Relaxed structures: BiFeO3

One point defect at a time was put into BiFeO3: Fe vacancy; Bi vacancy; O interstitial. The perfect cell has 30 atoms. Its lattice was held, and the atoms relaxed.

A neutral Fe vacancy in BiFeO3 (R3c), 30-atom cell, spin-polarized, relaxed in PBE (Quantum ESPRESSO):
29
Lattice="-5.6192 0 0 2.8096 -4.8664 0 0 0 14.02" pbc="T T T"
O -3.907 -2.726 0.711
O -1.305 -2.02 0.711
O -3.217 -0.12 0.711
Fe 0 -3.244 1.599
Bi -2.81 -1.622 2.429
O 1.131 -4.361 3.032
O -1.532 -3.666 3.032
O 0.401 -1.706 3.032
Fe 0 0 3.927
Bi 0 -3.244 4.748
O -3.225 -3.319 5.351
O -1.132 -1.133 5.351
O -4.072 -0.414 5.351
Fe -2.81 -1.622 6.196
Bi 0 0 7.135
O -1.638 -2.812 7.656
O -4.426 -2.042 7.656
O -2.365 -0.012 7.656
Fe 0 -3.244 8.643
Bi -2.81 -1.622 9.386
O -0.965 -4.346 9.794
O 1.437 -3.529 9.794
O -0.472 -1.858 9.794
Bi 0 -3.244 11.536
O -2.423 -3.113 12.479
O -4.294 -1.212 12.479
O -1.712 -0.542 12.479
Fe -2.81 -1.622 13.433
Bi 0 0 13.839

A neutral Bi vacancy in BiFeO3 (R3c), 30-atom cell, spin-polarized, relaxed in PBE (Quantum ESPRESSO):
29
Lattice="-5.6192 0 0 2.8096 -4.8664 0 0 0 14.02" pbc="T T T"
Bi 0 0 0.066
O -0.392 -4.844 0.796
O 1.581 -2.783 0.796
O -1.19 -2.105 0.796
Fe 0 -3.244 1.7
Bi -2.81 -1.622 2.575
O 1.018 -4.355 2.955
O -1.471 -3.571 2.955
O 0.453 -1.807 2.955
Fe 0 0 4.256
Bi 0 -3.244 4.755
O -3.201 -3.201 5.075
O -1.246 -1.171 5.075
O -3.982 -0.494 5.075
Fe -2.81 -1.622 6.097
O -1.511 -2.566 7.666
O -4.277 -2.275 7.666
O -2.641 -0.025 7.666
Fe 0 -3.244 8.428
Bi -2.81 -1.622 9.218
O -1.171 -4.295 10.037
O 1.495 -3.733 10.037
O -0.324 -1.705 10.037
Fe 0 0 10.874
Bi 0 -3.244 11.631
O -2.471 -3.309 12.445
O -4.439 -1.072 12.445
O -1.518 -0.486 12.445
Fe -2.81 -1.622 13.277
